Relaxed structures: Co2MnGa

In Co2MnGa, one Co atom in 16 was replaced by Al, Ru or Rh. All runs used one cell of 32 atoms, in which the atoms and the lattice relaxed.

Al substituting for Co in Co2MnGa (Fm-3m), 1 in 16, spin-polarized, relaxed in PBEsol:
{"group": "F-43m", "cell": {"a": 11.318}, "sites": [["Al", "4a", 0, 0, 0], ["Co", "4b", 0, 0, 0.5], ["Co", "4c", 0.25, 0.25, 0.25], ["Co", "4d", 0.25, 0.25, 0.75], ["Co", "24f", 0, 0, 0.2472], ["Co", "24g", 0.0004, 0.25, 0.25], ["Ga", "16e", 0.1244, 0.1244, 0.3756], ["Ga", "16e", 0.1292, 0.1292, 0.8708], ["Mn", "16e", 0.1242, 0.1242, 0.6242], ["Mn", "16e", 0.127, 0.127, 0.127]]}

Ru substituting for Co in Co2MnGa (Fm-3m), 1 in 16, spin-polarized, relaxed in PBEsol:
{"group": "F-43m", "cell": {"a": 11.31}, "sites": [["Co", "4b", 0, 0, 0.5], ["Co", "4c", 0.25, 0.25, 0.25], ["Co", "4d", 0.25, 0.25, 0.75], ["Co", "24f", 0, 0, 0.2498], ["Co", "24g", 0.0007, 0.25, 0.25], ["Ga", "16e", 0.1246, 0.1246, 0.3754], ["Ga", "16e", 0.1282, 0.1282, 0.8718], ["Mn", "16e", 0.1246, 0.1246, 0.6246], ["Mn", "16e", 0.127, 0.127, 0.127], ["Ru", "4a", 0, 0, 0]]}

Rh substituting for Co in Co2MnGa (Fm-3m), 1 in 16, spin-polarized, relaxed in PBEsol:
{"group": "F-43m", "cell": {"a": 11.316}, "sites": [["Co", "4b", 0, 0, 0.5], ["Co", "4c", 0.25, 0.25, 0.25], ["Co", "4d", 0.25, 0.25, 0.75], ["Co", "24f", 0, 0, 0.2502], ["Co", "24g", 0.0003, 0.25, 0.25], ["Ga", "16e", 0.1245, 0.1245, 0.3755], ["Ga", "16e", 0.1277, 0.1277, 0.8723], ["Mn", "16e", 0.1247, 0.1247, 0.6247], ["Mn", "16e", 0.1279, 0.1279, 0.1279], ["Rh", "4a", 0, 0, 0]]}
